Relaxed structures: AgRhF4

One point defect at a time was put into AgRhF4: F vacancy (1-fold site); Ag vacancy. The perfect cell has 24 atoms. Its lattice was held, and the atoms relaxed.

AgRhF4 (C2/c), relaxed in r2SCAN:
{"group": "C2/c", "cell": {"a": 7.346, "b": 11.15, "c": 5.333, "beta": 127.98}, "sites": [["Ag", "4e", 0, 0.18, 0.25], ["F", "8f", 0.1803, 0.3125, 0.7266], ["F", "8f", 0.1917, 0.4417, 0.2254], ["Rh", "4e", 0, 0.4331, 0.75]]}

AgRhF4 (C2/c), relaxed in PBEsol:
{"group": "C2/c", "cell": {"a": 7.214, "b": 11.385, "c": 5.323, "beta": 127.53}, "sites": [["Ag", "4e", 0, 0.1844, 0.25], ["F", "8f", 0.1819, 0.3152, 0.7271], ["F", "8f", 0.1911, 0.4428, 0.2214], ["Rh", "4e", 0, 0.435, 0.75]]}

AgRhF4 (C2/c), relaxed in r2SCAN+D3(BJ):
{"group": "C2/c", "cell": {"a": 7.34, "b": 11.014, "c": 5.338, "beta": 128.7}, "sites": [["Ag", "4e", 0, 0.1776, 0.25], ["F", "8f", 0.1812, 0.311, 0.7286], ["F", "8f", 0.1946, 0.4415, 0.2291], ["Rh", "4e", 0, 0.4326, 0.75]]}

A neutral Ag vacancy in AgRhF4 (C2/c), 24-atom cell, spin-polarized, relaxed in r2SCAN:
23
Lattice="-0.4302 -5.5751 -4.2001 -0.4302 5.5751 -4.2001 7.3455 0 -0.0687" pbc="T T T"
F 3.496 -0.636 -7.497
Rh 2.002 0.741 -7.376
F 0.507 -0.636 -7.255
Ag 3.951 -2.156 -5.426
F 1.813 0.638 -5.395
F 5.522 3.52 -5.415
F 1.72 -2.079 -5.309
Rh 0.349 -0.742 -5.255
F 6.257 -2.055 -5.206
F 6.229 0.689 -5.208
F 2.713 3.496 -5.243
Ag 0.482 3.419 -5.125
F 3.837 -3.492 -3.31
F 0.191 -0.659 -3.268
Ag 6.105 -3.505 -3.21
Rh 6.105 0.782 -3.21
F 0.133 2.091 -3.229
F 4.673 -0.659 -3.084
F 4.731 2.091 -3.122
F 1.027 -3.492 -3.041
F 5.98 0.689 -1.212
Rh 4.515 -0.742 -1.096
F 3.05 0.638 -0.956

A neutral Ag vacancy in AgRhF4 (C2/c), 24-atom cell, spin-polarized, relaxed in PBEsol:
23
Lattice="-0.4138 -5.6927 -4.2162 -0.4138 5.6927 -4.2162 7.214 0 -0.0842" pbc="T T T"
F 3.454 -0.641 -7.555
Rh 1.981 0.737 -7.41
F 0.508 -0.641 -7.265
Ag 3.897 -2.27 -5.497
F 5.433 3.629 -5.456
F 1.808 0.645 -5.437
F 1.713 -2.079 -5.318
Rh 0.355 -0.73 -5.273
F 2.663 3.614 -5.286
F 6.157 -2.064 -5.232
F 6.117 0.695 -5.226
Ag 0.479 3.423 -5.106
F 3.779 -3.595 -3.333
F 0.209 -0.648 -3.298
Ag 6.002 -3.516 -3.236
Rh 6.002 0.778 -3.236
F 0.149 2.099 -3.244
F 1.011 -3.595 -3.054
F 4.58 -0.648 -3.09
F 4.641 2.099 -3.144
F 5.887 0.695 -1.246
Rh 4.434 -0.73 -1.114
F 2.982 0.645 -0.95

A neutral Ag vacancy in AgRhF4 (C2/c), 24-atom cell, spin-polarized, relaxed in r2SCAN+D3(BJ):
23
Lattice="-0.4005 -5.5069 -4.1599 -0.4005 5.5069 -4.1599 7.3387 0 -0.1193" pbc="T T T"
F 3.554 -0.628 -7.441
Rh 2.051 0.739 -7.324
F 0.548 -0.628 -7.207
Ag 3.99 -2.104 -5.396
F 5.551 3.461 -5.4
F 1.764 -2.072 -5.273
F 1.861 0.635 -5.344
F 6.29 -2.046 -5.208
Rh 0.392 -0.739 -5.208
F 6.255 0.68 -5.221
F 2.739 3.435 -5.216
Ag 0.513 3.403 -5.094
F 3.858 -3.433 -3.298
Ag 6.121 -3.497 -3.224
F 0.226 -0.657 -3.221
Rh 6.121 0.777 -3.224
F 0.163 2.08 -3.193
F 4.677 -0.657 -3.108
F 4.74 2.08 -3.136
F 1.045 -3.433 -3.031
F 5.987 0.68 -1.228
Rh 4.512 -0.739 -1.121
F 3.042 0.635 -0.985
